Relaxed structures: PtNi3Al4

In PtNi3Al4, every Al atom was replaced by Si, Ga or Ge. Each began in the structure of PtNi3Al4, and the atoms and the lattice relaxed within its symmetry.

PtNi3Si4 (Cmmm), unstable to distortion according to a learned potential, relaxed in PBEsol (VASP):
{"group": "Cmmm", "cell": {"a": 5.444, "b": 10.786, "c": 3.222}, "sites": [["Ni", "2b", 0, 0.5, 0], ["Ni", "4i", 0, 0.2493, 0], ["Pt", "2a", 0, 0, 0], ["Si", "8q", 0.2343, 0.3685, 0.5]]}

PtNi3Si4 (Cmmm), held on the lattice of PtNi3Al4, relaxed in PBEsol (VASP):
{"group": "Cmmm", "cell": {"a": 5.824, "b": 11.568, "c": 2.945}, "sites": [["Ni", "2b", 0, 0.5, 0], ["Ni", "4i", 0, 0.2451, 0], ["Pt", "2a", 0, 0, 0], ["Si", "8q", 0.2317, 0.3688, 0.5]]}
